Relaxed structures: LaTaO4

One point defect at a time was put into LaTaO4: La vacancy; La interstitial; H interstitial. The perfect cell has 24 atoms. Its lattice was held, and the atoms relaxed.

LaTaO4 (Cmc21), relaxed in LDA (VASP):
{"group": "Cmc2_1", "cell": {"a": 3.925, "b": 14.487, "c": 5.561}, "sites": [["La", "4a", 0, 0.1712, 0.832], ["O", "4a", 0, 0.087, 0.251], ["O", "4a", 0, 0.2995, 0.5758], ["O", "4a", 0, 0.3343, 0.0539], ["O", "4a", 0, 0.4673, 0.4376], ["Ta", "4a", 0, 0.414, 0.7831]]}

A neutral La vacancy in LaTaO4 (Cmc21), 24-atom cell, spin-polarized, relaxed in LDA (VASP):
23
Lattice="3.9248 0 5.5609 -3.9248 0 5.5609 1.9624 -7.2437 0" pbc="T T T"
O -0.01 -1.462 1.199
O 2.113 -2.977 2.441
O -0.189 -4.722 2.484
O -1.704 -0.388 3.06
O 1.685 -0.604 3.237
La -0.052 -2.48 3.734
Ta -0.005 -5.84 3.899
Ta 3.975 -6.145 4.126
O 1.926 -5.977 4.234
O 3.908 -4.297 4.525
O 0.01 -4.38 5.108
O -1.841 -1.979 5.146
O 1.878 -2.345 5.309
O 3.816 -6.734 5.917
La 2.101 -4.538 6.255
O 0.102 -6.566 6.562
Ta 1.906 -1.205 6.885
Ta -1.966 -1.492 6.953
O -0.041 -1.064 7.139
O 0.195 -5.651 7.523
O 1.761 -2.849 7.947
La 0.017 -2.029 9.532
O 2 -6.438 9.671

A neutral La interstitial in LaTaO4 (Cmc21), 24-atom cell, relaxed in LDA (VASP):
25
Lattice="3.9248 0 5.5609 -3.9248 0 5.5609 1.9624 -7.2437 0" pbc="T T T"
O -0.017 -1.653 1.067
O 2.079 -2.731 2.301
La 1.886 -6.873 2.35
O 0.25 -4.911 2.561
La 0.008 -2.764 3.572
Ta -0.058 -6.041 4.196
Ta 3.943 -5.915 4.202
O 1.946 -6.233 4.609
O 1.813 -2.183 4.93
O -1.839 -2.388 5.098
O 0.214 -4.331 5.25
O 3.753 -4.263 5.295
O 4.247 -6.803 5.991
O -0.482 -6.651 6.054
La -1.91 -4.384 6.266
Ta 1.867 -1.433 6.638
O -0.002 -0.945 6.613
Ta -1.9 -1.211 6.691
La 1.916 -5.203 6.867
O 1.8 -3.007 7.758
O -0.294 -4.833 8.175
O -1.732 -0.256 8.566
O 1.713 -0.479 8.652
La -0.037 -2.383 9.399
O 1.955 -5.568 9.519

A neutral H interstitial in LaTaO4 (Cmc21), 24-atom cell, relaxed in LDA (VASP):
25
Lattice="3.9248 0 5.5609 -3.9248 0 5.5609 1.9624 -7.2437 0" pbc="T T T"
O -0.073 -1.358 1.052
La 1.883 -4.973 1.275
O 1.95 -2.863 2.342
O -0.189 -4.748 2.572
O -1.342 -0.214 2.993
H -0.32 -0.108 2.975
O 1.32 -0.319 3.084
La -0.061 -2.542 3.655
Ta 3.861 -5.961 4.09
Ta -0.127 -5.888 4.16
O 1.875 -5.577 4.219
O -1.892 -2.043 5.126
O -0.328 -4.289 5.221
O 4.076 -4.328 5.26
O 1.77 -2.446 5.279
O 3.784 -6.741 5.939
O -0.025 -6.635 6.028
La 1.875 -4.756 6.578
Ta 1.875 -1.26 6.741
Ta -2.003 -1.204 6.781
O -0.053 -1.052 7.237
O 1.847 -2.779 7.995
O 0.033 -4.74 8.158
La -0.047 -2.492 9.433
O 1.894 -6.364 9.615
